Relaxed structures: Cd4Se3Te

In Cd4Se3Te, a fraction x of the Se atoms was replaced by S. Every composition used one cell of 8 atoms with 3 of these sites, and the atoms and the lattice relaxed.

Cd4Se3Te (Pmm2), relaxed in PBEsol (GPAW):
{"group": "Pmm2", "cell": {"a": 4.37, "b": 8.74, "c": 6.153}, "sites": [["Cd", "1c", 0.5, 0, 0.5087], ["Cd", "1d", 0.5, 0.5, 0.4735], ["Cd", "2g", 0, 0.239, 0.0086], ["Se", "1a", 0, 0, 0.7495], ["Se", "2h", 0.5, 0.2422, 0.2503], ["Te", "1b", 0, 0.5, 0.7505]]}

Cd4Se3Te (Pmm2), relaxed in AM05 (VASP):
{"group": "Pmm2", "cell": {"a": 4.402, "b": 8.805, "c": 6.202}, "sites": [["Cd", "1c", 0.5, 0, 0.5082], ["Cd", "1d", 0.5, 0.5, 0.4741], ["Cd", "2g", 0, 0.2388, 0.0086], ["Se", "1a", 0, 0, 0.7495], ["Se", "2h", 0.5, 0.2424, 0.2502], ["Te", "1b", 0, 0.5, 0.7506]]}

Cd4Se2STe (Pm), relaxed in PBEsol (GPAW):
{"group": "Pm", "cell": {"a": 6.085, "b": 4.324, "c": 8.654, "beta": 90.04}, "sites": [["Cd", "1a", 0.0035, 0, 0.2384], ["Cd", "1a", 0.0256, 0, 0.7605], ["Cd", "1b", 0.4671, 0.5, 0.5088], ["Cd", "1b", 0.5027, 0.5, 0.9925], ["S", "1b", 0.2491, 0.5, 0.7585], ["Se", "1a", 0.7497, 0, 0.9942], ["Se", "1b", 0.2516, 0.5, 0.2429], ["Te", "1a", 0.7506, 0, 0.5043]]}

Cd4Se2STe (Pm), relaxed in AM05 (VASP):
{"group": "Pm", "cell": {"a": 6.135, "b": 4.354, "c": 8.715, "beta": 90.04}, "sites": [["Cd", "1a", 0.0038, 0, 0.2382], ["Cd", "1a", 0.0249, 0, 0.7606], ["Cd", "1b", 0.4679, 0.5, 0.5087], ["Cd", "1b", 0.5023, 0.5, 0.9927], ["S", "1b", 0.2493, 0.5, 0.7582], ["Se", "1a", 0.7496, 0, 0.9944], ["Se", "1b", 0.2514, 0.5, 0.2431], ["Te", "1a", 0.7508, 0, 0.5041]]}

Cd4Se2STe (Pm), relaxed in r2SCAN (VASP):
{"group": "Pm", "cell": {"a": 6.15, "b": 4.375, "c": 8.757, "beta": 90.03}, "sites": [["Cd", "1a", 0.0039, 0, 0.2382], ["Cd", "1a", 0.0255, 0, 0.7612], ["Cd", "1b", 0.4663, 0.5, 0.5083], ["Cd", "1b", 0.5032, 0.5, 0.9926], ["S", "1b", 0.2493, 0.5, 0.7587], ["Se", "1a", 0.7496, 0, 0.9945], ["Se", "1b", 0.2515, 0.5, 0.2423], ["Te", "1a", 0.7506, 0, 0.5044]]}

Cd4SeS2Te (Pmm2), relaxed in PBEsol (GPAW):
{"group": "Pmm2", "cell": {"a": 4.28, "b": 8.558, "c": 6.021}, "sites": [["Cd", "1c", 0.5, 0, 0.4969], ["Cd", "1d", 0.5, 0.5, 0.4606], ["Cd", "2g", 0, 0.239, 0.021], ["S", "2h", 0.5, 0.2422, 0.2503], ["Se", "1a", 0, 0, 0.7496], ["Te", "1b", 0, 0.5, 0.7503]]}

Cd4SeS2Te (Pmm2), relaxed in LDA (CP2K):
{"group": "Pmm2", "cell": {"a": 4.265, "b": 8.526, "c": 5.997}, "sites": [["Cd", "1c", 0.5, 0, 0.4982], ["Cd", "1d", 0.5, 0.5, 0.4605], ["Cd", "2g", 0, 0.2385, 0.0205], ["S", "2h", 0.5, 0.2419, 0.2502], ["Se", "1a", 0, 0, 0.7495], ["Te", "1b", 0, 0.5, 0.7504]]}

Cd4S3Te (Pmm2), relaxed in PBEsol (GPAW):
{"group": "Pmm2", "cell": {"a": 4.232, "b": 8.475, "c": 5.946}, "sites": [["Cd", "1c", 0.5, 0, 0.5145], ["Cd", "1d", 0.5, 0.5, 0.4536], ["Cd", "2g", 0, 0.2313, 0.0149], ["S", "1a", 0, 0, 0.7491], ["S", "2h", 0.5, 0.2369, 0.2508], ["Te", "1b", 0, 0.5, 0.7512]]}

Cd4S3Te (Pmm2), relaxed in r2SCAN (VASP):
{"group": "Pmm2", "cell": {"a": 4.286, "b": 8.58, "c": 6.01}, "sites": [["Cd", "1c", 0.5, 0, 0.5147], ["Cd", "1d", 0.5, 0.5, 0.4532], ["Cd", "2g", 0, 0.231, 0.0151], ["S", "1a", 0, 0, 0.7491], ["S", "2h", 0.5, 0.2367, 0.2508], ["Te", "1b", 0, 0.5, 0.7512]]}

Cd4S3Te (Pmm2), relaxed in LDA (CP2K):
{"group": "Pmm2", "cell": {"a": 4.221, "b": 8.445, "c": 5.93}, "sites": [["Cd", "1c", 0.5, 0, 0.5146], ["Cd", "1d", 0.5, 0.5, 0.4541], ["Cd", "2g", 0, 0.2312, 0.0149], ["S", "1a", 0, 0, 0.749], ["S", "2h", 0.5, 0.237, 0.2507], ["Te", "1b", 0, 0.5, 0.7512]]}
